Relaxed structures: HfZr5N3

One point defect at a time was put into HfZr5N3: Zr vacancy (site 2 of 4); Zr vacancy (site 4 of 4). The perfect cell has 36 atoms. Its lattice was held, and the atoms relaxed.

HfZr5N3 (Cmmm), relaxed in r2SCAN:
{"group": "Cmmm", "cell": {"a": 7.663, "b": 22.853, "c": 3.292}, "sites": [["Hf", "4i", 0, 0.0984, 0], ["N", "2a", 0, 0, 0], ["N", "2c", 0, 0.5, 0.5], ["N", "4i", 0, 0.333, 0], ["N", "4j", 0, 0.1647, 0.5], ["Zr", "4h", 0.2033, 0, 0.5], ["Zr", "4i", 0, 0.234, 0], ["Zr", "4i", 0, 0.432, 0], ["Zr", "8q", 0.2036, 0.3335, 0.5]]}

HfZr5N3 (Cmmm), relaxed in PBEsol:
{"group": "Cmmm", "cell": {"a": 7.597, "b": 22.674, "c": 3.265}, "sites": [["Hf", "4i", 0, 0.0983, 0], ["N", "2a", 0, 0, 0], ["N", "2c", 0, 0.5, 0.5], ["N", "4i", 0, 0.333, 0], ["N", "4j", 0, 0.165, 0.5], ["Zr", "4h", 0.2037, 0, 0.5], ["Zr", "4i", 0, 0.2342, 0], ["Zr", "4i", 0, 0.4319, 0], ["Zr", "8q", 0.2039, 0.3336, 0.5]]}

A neutral Zr vacancy (site 2 of 4) in HfZr5N3 (Cmmm), 36-atom cell, relaxed in r2SCAN:
35
Lattice="0 0 -6.583 -7.6629 0 0 -3.8315 11.4266 0" pbc="T T T"
Zr -9.21 7.607 -4.987
Zr -6.116 7.607 -4.987
N -3.831 0.015 -4.934
N -7.663 3.717 -4.907
Zr -5.418 3.825 -4.928
Zr -2.245 3.825 -4.928
N -3.831 7.671 -4.92
Zr -9.938 11.425 -4.94
Zr -5.388 11.425 -4.94
Zr -3.831 1.557 -3.292
Hf -7.663 2.208 -3.292
N -3.831 3.814 -3.292
Zr -7.663 5.275 -3.292
Zr -3.831 6.085 -3.292
N -7.663 7.509 -3.292
Hf -3.831 9.17 -3.292
Zr -7.663 9.828 -3.292
N -3.831 11.402 -3.292
N -7.663 3.717 -1.676
Zr -5.418 3.825 -1.655
Zr -2.245 3.825 -1.655
N -3.831 7.671 -1.663
N -3.831 0.015 -1.649
Zr -9.21 7.607 -1.596
Zr -6.116 7.607 -1.596
Zr -9.938 11.425 -1.643
Zr -5.388 11.425 -1.643
N -7.663 0.018 0
Zr -3.831 1.595 0
Hf -7.663 2.308 0
N -3.831 3.896 0
Zr -3.831 6.122 0
N -7.663 7.636 0
Hf -3.831 9.184 0
Zr -7.663 9.909 0

A neutral Zr vacancy (site 2 of 4) in HfZr5N3 (Cmmm), 36-atom cell, relaxed in PBEsol:
35
Lattice="0 0 -6.5293 -7.5969 0 0 -3.7985 11.3372 0" pbc="T T T"
Zr -6.051 0.001 -4.898
N -3.798 0.013 -4.894
Zr -1.546 0.001 -4.898
N -7.597 3.703 -4.866
Zr -5.374 3.799 -4.891
Zr -2.223 3.799 -4.891
Zr -9.131 7.541 -4.941
Zr -6.063 7.541 -4.941
N -3.798 7.604 -4.885
Zr -3.798 1.549 -3.265
Hf -7.597 2.188 -3.265
N -3.798 3.785 -3.265
Zr -7.597 5.251 -3.265
Zr -3.798 6.029 -3.265
N -7.597 7.476 -3.265
Hf -3.798 9.095 -3.265
Zr -7.597 9.757 -3.265
N -3.798 11.308 -3.265
N -7.597 3.703 -1.664
Zr -6.051 0.001 -1.631
N -3.798 0.013 -1.636
Zr -1.546 0.001 -1.631
Zr -5.374 3.799 -1.638
Zr -2.223 3.799 -1.638
Zr -9.131 7.541 -1.588
Zr -6.063 7.541 -1.588
N -3.798 7.604 -1.644
N -7.597 0.02 0
Zr -3.798 1.58 0
Hf -7.597 2.287 0
N -3.798 3.851 0
Zr -3.798 6.064 0
N -7.597 7.562 0
Hf -3.798 9.117 0
Zr -7.597 9.826 0

A neutral Zr vacancy (site 4 of 4) in HfZr5N3 (Cmmm), 36-atom cell, relaxed in r2SCAN:
35
Lattice="0 0 -6.583 -7.6629 0 0 -3.8315 11.4266 0" pbc="T T T"
Zr -3.899 6.09 -6.516
Hf -3.886 9.171 -6.516
Zr -1.516 0.07 -4.937
Zr -5.35 3.724 -4.937
N -7.603 3.79 -4.937
Zr -2.242 3.835 -4.937
Zr -9.171 7.615 -4.937
N -3.879 7.67 -4.937
Zr -9.902 11.405 -4.937
N -7.598 11.392 -4.937
Zr -3.899 6.09 -3.358
Hf -3.886 9.171 -3.358
N -7.62 0.005 -3.284
Zr -3.796 1.537 -3.282
Hf -7.636 2.266 -3.285
N -3.792 3.815 -3.286
Zr -7.62 5.386 -3.29
N -7.752 7.606 -3.25
Zr -7.618 9.832 -3.286
Zr -1.532 0.016 -1.646
N -7.644 3.805 -1.646
Zr -5.366 3.785 -1.646
Zr -2.255 3.837 -1.646
Zr -9.364 7.615 -1.646
Zr -6.232 7.624 -1.646
N -4.015 7.674 -1.646
Zr -9.915 11.403 -1.646
N -7.642 11.379 -1.646
N -7.62 0.005 -0.008
Zr -3.796 1.537 -0.009
Hf -7.636 2.266 -0.006
N -3.792 3.815 -0.006
Zr -7.62 5.386 -0.002
N -7.752 7.606 -0.041
Zr -7.618 9.832 -0.006

A neutral Zr vacancy (site 4 of 4) in HfZr5N3 (Cmmm), 36-atom cell, relaxed in PBEsol:
35
Lattice="0 0 -6.5293 -7.5969 0 0 -3.7985 11.3372 0" pbc="T T T"
Zr -7.557 5.349 -6.528
Zr -3.859 6.042 -6.473
Hf -3.865 9.098 -6.472
Zr -1.511 0.078 -4.897
Zr -5.31 3.698 -4.897
N -7.542 3.762 -4.897
Zr -2.221 3.8 -4.897
Zr -9.096 7.564 -4.897
N -3.845 7.601 -4.897
Zr -9.817 11.308 -4.897
N -7.541 11.314 -4.897
N -7.56 0.002 -3.26
Zr -3.776 1.527 -3.254
Hf -7.566 2.244 -3.257
N -3.764 3.786 -3.261
Zr -7.557 5.349 -3.266
Zr -3.859 6.042 -3.321
Hf -3.865 9.098 -3.322
Zr -7.541 9.751 -3.265
N -7.678 7.548 -3.227
Zr -1.524 0.023 -1.632
N -7.581 3.782 -1.632
Zr -5.325 3.763 -1.632
Zr -2.235 3.801 -1.632
Zr -9.273 7.564 -1.632
Zr -6.158 7.555 -1.632
N -3.948 7.602 -1.632
Zr -9.83 11.304 -1.632
N -7.579 11.291 -1.632
N -7.56 0.002 -0.005
Zr -3.776 1.527 -0.011
Hf -7.566 2.244 -0.008
N -3.764 3.786 -0.004
N -7.678 7.548 -0.037
Zr -7.541 9.751 0
